Relaxed structures: IrCo9

The amount of Ni in IrCo9 was varied, by putting it in place of one Co atom (site 4 of 5) in cells of 40 and 10 atoms. In each cell the atoms and the lattice relaxed.

IrCo9 (P-6m2), spin-polarized, relaxed in r2SCAN:
{"group": "P-6m2", "cell": {"a": 2.536, "c": 20.146}, "sites": [["Co", "1d", "1/3", "2/3", 0.5], ["Co", "2g", 0, 0, 0.2046], ["Co", "2g", 0, 0, 0.4016], ["Co", "2h", "1/3", "2/3", 0.1079], ["Co", "2h", "1/3", "2/3", 0.3042], ["Ir", "1a", 0, 0, 0]]}

Ni substituting for Co (site 4 of 5) in IrCo9 (P-6m2), 2.78% Ni, spin-polarized, relaxed in PBEsol:
{"group": "P3m1", "cell": {"a": 5.036, "c": 19.91}, "sites": [["Co", "1a", 0, 0, 0.2045], ["Co", "1a", 0, 0, 0.5988], ["Co", "1a", 0, 0, 0.7951], ["Co", "1c", "2/3", "1/3", 0.1074], ["Co", "1c", "2/3", "1/3", 0.3035], ["Co", "1c", "2/3", "1/3", 0.5], ["Co", "1c", "2/3", "1/3", 0.6965], ["Co", "1c", "2/3", "1/3", 0.8925], ["Co", "3d", 0.0002, 0.5001, 0.5981], ["Co", "3d", 0.0003, 0.5002, 0.2052], ["Co", "3d", 0.002, 0.501, 0.4017], ["Co", "3d", 0.1665, 0.333, 0.1075], ["Co", "3d", 0.1667, 0.3333, 0.3035], ["Co", "3d", 0.1667, 0.3334, 0.5001], ["Co", "3d", 0.1667, 0.3335, 0.6964], ["Co", "3d", 0.1669, 0.3338, 0.8925], ["Co", "3d", 0.5002, 0.0004, 0.7951], ["Ir", "1a", 0, 0, 0.999], ["Ir", "3d", 0.5, 0, 0.0004], ["Ni", "1a", 0, 0, 0.4018]]}

Ni substituting for Co (site 4 of 5) in IrCo9 (P-6m2), 2.78% Ni, spin-polarized, relaxed in r2SCAN:
{"group": "P3m1", "cell": {"a": 5.073, "c": 20.142}, "sites": [["Co", "1a", 0, 0, 0.2039], ["Co", "1a", 0, 0, 0.5991], ["Co", "1a", 0, 0, 0.7952], ["Co", "1c", "2/3", "1/3", 0.108], ["Co", "1c", "2/3", "1/3", 0.3034], ["Co", "1c", "2/3", "1/3", 0.5006], ["Co", "1c", "2/3", "1/3", 0.6957], ["Co", "1c", "2/3", "1/3", 0.8922], ["Co", "3d", 0.0017, 0.5009, 0.4016], ["Co", "3d", 0.1667, 0.3334, 0.1078], ["Co", "3d", 0.1667, 0.3335, 0.8921], ["Co", "3d", 0.1668, 0.3335, 0.3041], ["Co", "3d", 0.1668, 0.3336, 0.4999], ["Co", "3d", 0.1668, 0.3336, 0.6959], ["Co", "3d", 0.5001, 0.0003, 0.2052], ["Co", "3d", 0.5002, 0.0004, 0.7954], ["Co", "3d", 0.5002, 0.0005, 0.5978], ["Ir", "1a", 0, 0, 0.9998], ["Ir", "3d", 0.5001, 0.0001, 0.0001], ["Ni", "1a", 0, 0, 0.4019]]}

Ni substituting for Co (site 4 of 5) in IrCo9 (P-6m2), 11.1% Ni, spin-polarized, relaxed in PBEsol:
10
Lattice="2.5193 0 0 -1.2596 2.1817 0 0 0 19.9079" pbc="T T T"
Ir 0 0 0
Co 0 1.454 2.133
Co 0 0 4.082
Co 0 1.454 6.026
Ni 0 0 7.998
Co 0 1.454 9.969
Co 0 0 11.908
Co 0 1.454 13.871
Co 0 0 15.828
Co 0 1.454 17.77

Ni substituting for Co (site 4 of 5) in IrCo9 (P-6m2), 11.1% Ni, spin-polarized, relaxed in r2SCAN:
10
Lattice="2.5365 0 0 -1.2682 2.1966 0 0 0 20.1519" pbc="T T T"
Co 0 1.464 2.16
Co 0 0 4.144
Co 0 1.464 6.101
Ni 0 0 8.096
Co 0 1.464 10.094
Co 0 0 12.034
Co 0 1.464 14.051
Co 0 0 16.017
Co 0 1.464 17.988
Ir 0 0 20.149
